Relaxed structures: Sb2Se2Te

One point defect at a time was put into Sb2Se2Te: Sb-on-Se antisite; Sb vacancy; Te vacancy. The perfect cell has 35 atoms. Its lattice was held, and the atoms relaxed.

A neutral Sb-on-Se antisite in Sb2Se2Te (R-3m), 35-atom cell, relaxed in PBE+D3(BJ) (VASP):
{"group": "R3", "cell": {"a": 10.872, "c": 28.577}, "sites": [["Sb", "3a", 0, 0, 0.1977], ["Sb", "3a", 0, 0, 0.4069], ["Sb", "3a", 0, 0, 0.5962], ["Sb", "9b", 0.0473, 0.2393, 0.2584], ["Sb", "9b", 0.0516, 0.2425, 0.0716], ["Sb", "9b", 0.1402, 0.7118, 0.5972], ["Sb", "9b", 0.1433, 0.7133, 0.4041], ["Se", "3a", 0, 0, 0.7912], ["Se", "9b", 0.0452, 0.2353, 0.876], ["Se", "9b", 0.0461, 0.2373, 0.4588], ["Se", "9b", 0.1429, 0.7145, 0.7918], ["Se", "9b", 0.1449, 0.714, 0.209], ["Te", "3a", 0, 0, 0.0004], ["Te", "9b", 0.0497, 0.2385, 0.6684], ["Te", "9b", 0.1449, 0.7131, 0.0007]]}

A neutral Sb vacancy in Sb2Se2Te (R-3m), 35-atom cell, relaxed in PBE+D3(BJ) (VASP):
{"group": "R3", "cell": {"a": 10.872, "c": 28.577}, "sites": [["Sb", "3a", 0, 0, 0.121], ["Sb", "9b", 0.0348, 0.2368, 0.782], ["Sb", "9b", 0.0565, 0.2439, 0.9751], ["Sb", "9b", 0.1358, 0.7139, 0.3077], ["Sb", "9b", 0.1389, 0.7119, 0.1207], ["Se", "3a", 0, 0, 0.5073], ["Se", "3a", 0, 0, 0.9235], ["Se", "9b", 0.0413, 0.2385, 0.589], ["Se", "9b", 0.0493, 0.2358, 0.1735], ["Se", "9b", 0.1369, 0.7148, 0.925], ["Se", "9b", 0.1476, 0.7192, 0.5049], ["Te", "3a", 0, 0, 0.7166], ["Te", "9b", 0.048, 0.2312, 0.3811], ["Te", "9b", 0.1418, 0.7113, 0.7152]]}

A neutral Te vacancy in Sb2Se2Te (R-3m), 35-atom cell, relaxed in PBE+D3(BJ) (VASP):
{"group": "R-3", "cell": {"a": 10.872, "c": 28.577}, "sites": [["Sb", "6c", 0, 0, 0.3987], ["Sb", "18f", 0.0402, 0.2071, 0.0738], ["Sb", "18f", 0.0626, 0.2413, 0.2636], ["Se", "6c", 0, 0, 0.211], ["Se", "18f", 0.0251, 0.2363, 0.4533], ["Se", "18f", 0.0471, 0.2398, 0.8721], ["Te", "18f", 0.0537, 0.2445, 0.6676]]}
